Relaxed structures: Cu2Ni3Sn2

Shear strain was applied to Cu2Ni3Sn2 between [100] and [010]. The strain is the decrease of the right angle between them, in hundredths of a radian. Indices refer to the conventional cell of the ordered crystal (Cm). Only the atoms relaxed in the strained cells.

Cu2Ni3Sn2 (Cm), relaxed in HSE06 (our DFT code):
{"group": "Cm", "cell": {"a": 11.749, "b": 3.957, "c": 4.954, "beta": 112.06}, "sites": [["Cu", "2a", 0.1674, 0, 0.7892], ["Cu", "2a", 0.4344, 0, 0.6866], ["Ni", "2a", 0.2173, 0, 0.3328], ["Ni", "2a", 0.2909, 0.5, 0.6675], ["Ni", "2a", 0.4993, 0.5, 0.0036], ["Sn", "2a", 0.0679, 0.5, 0.3294], ["Sn", "2a", 0.3229, 0.5, 0.191]]}

Cu2Ni3Sn2 (Cm), +1.5% shear strain between [100] and [010], relaxed in r2SCAN (our DFT code):
7
Lattice="-5.9039 -1.9965 -0.0091 -5.8745 1.9084 -0.0091 1.8037 0.0135 -4.5847" pbc="T T T"
Sn -0.617 -0.017 -3.742
Ni -8.054 -0.06 -3.073
Sn -3.937 -0.026 -3.005
Ni -1.839 -0.009 -1.551
Cu -6.156 -0.057 -1.474
Cu -9.344 -0.05 -0.931
Ni -5.852 1.904 -0.042

Cu2Ni3Sn2 (Cm), +1.5% shear strain between [100] and [010], relaxed in PBEsol (VASP):
7
Lattice="-5.8598 -1.9857 0.0016 -5.8307 1.8981 0.0016 1.7985 0.0135 -4.5822" pbc="T T T"
Sn -0.604 -0.015 -3.745
Ni -7.983 -0.059 -3.049
Sn -3.917 -0.027 -2.988
Ni -1.819 -0.009 -1.552
Cu -6.1 -0.058 -1.445
Cu -9.289 -0.05 -0.922
Ni -11.655 -0.093 -0.033

Cu2Ni3Sn2 (Cm), +1.5% shear strain between [100] and [010], relaxed in HSE06 (our DFT code):
7
Lattice="-5.8994 -2.0214 0.0312 -5.8701 1.9322 0.031 1.8336 0.0137 -4.599" pbc="T T T"
Ni 1.818 0.012 -4.583
Sn -0.598 -0.018 -3.707
Sn -3.852 -0.027 -3.057
Ni -7.989 -0.061 -3.02
Ni -1.852 -0.01 -1.515
Cu -6.086 -0.056 -1.41
Cu -9.414 -0.051 -0.918

Cu2Ni3Sn2 (Cm), +3% shear strain between [100] and [010], relaxed in r2SCAN (our DFT code):
7
Lattice="-5.9186 -2.0405 -0.0091 -5.8599 1.8644 -0.0091 1.8037 0.0271 -4.5847" pbc="T T T"
Sn -0.618 -0.033 -3.744
Ni -8.053 -0.12 -3.072
Sn -3.938 -0.053 -3.003
Ni -1.838 -0.018 -1.552
Cu -6.155 -0.115 -1.474
Cu -9.347 -0.1 -0.932
Ni -5.836 1.856 -0.041

Cu2Ni3Sn2 (Cm), +3% shear strain between [100] and [010], relaxed in PBEsol (VASP):
7
Lattice="-5.8744 -2.0295 0.0016 -5.8161 1.8543 0.0016 1.7985 0.0269 -4.5822" pbc="T T T"
Sn -0.604 -0.03 -3.747
Ni -7.983 -0.117 -3.049
Sn -3.918 -0.053 -2.986
Ni -1.818 -0.018 -1.552
Cu -6.1 -0.116 -1.445
Cu -9.29 -0.099 -0.922
Ni -5.78 1.842 -0.034

Cu2Ni3Sn2 (Cm), +3% shear strain between [100] and [010], relaxed in HSE06 (our DFT code):
7
Lattice="-5.9141 -2.066 0.0313 -5.8554 1.8876 0.0309 1.8336 0.0274 -4.599" pbc="T T T"
Ni -4.037 1.911 -4.552
Sn -0.599 -0.035 -3.709
Sn -3.853 -0.055 -3.055
Ni -7.989 -0.122 -3.021
Ni -1.852 -0.02 -1.515
Cu -6.086 -0.113 -1.41
Cu -9.414 -0.102 -0.918

Cu2Ni3Sn2 (Cm), +4.5% shear strain between [100] and [010], relaxed in r2SCAN (our DFT code):
7
Lattice="-5.9333 -2.0846 -0.0092 -5.8452 1.8203 -0.009 1.8037 0.0406 -4.5847" pbc="T T T"
Sn -0.619 -0.05 -3.747
Ni -8.051 -0.18 -3.072
Sn -3.939 -0.079 -3.001
Ni -1.836 -0.027 -1.553
Cu -6.154 -0.172 -1.473
Cu -9.351 -0.151 -0.933
Ni -5.821 1.808 -0.04

Cu2Ni3Sn2 (Cm), +4.5% shear strain between [100] and [010], relaxed in PBEsol (VASP):
7
Lattice="-5.889 -2.0733 0.0016 -5.8015 1.8105 0.0016 1.7985 0.0404 -4.5822" pbc="T T T"
Sn -0.606 -0.045 -3.75
Ni -7.981 -0.175 -3.048
Sn -3.919 -0.079 -2.983
Ni -1.816 -0.027 -1.554
Cu -6.098 -0.173 -1.444
Cu -9.294 -0.15 -0.923
Ni -5.765 1.793 -0.032

Cu2Ni3Sn2 (Cm), +4.5% shear strain between [100] and [010], relaxed in HSE06 (our DFT code):
7
Lattice="-5.9288 -2.1106 0.0313 -5.8407 1.843 0.0309 1.8336 0.0411 -4.599" pbc="T T T"
Ni -4.022 1.877 -4.551
Sn -0.6 -0.053 -3.711
Sn -3.855 -0.083 -3.052
Ni -7.988 -0.183 -3.021
Ni -1.85 -0.03 -1.516
Cu -6.085 -0.17 -1.411
Cu -9.416 -0.153 -0.918
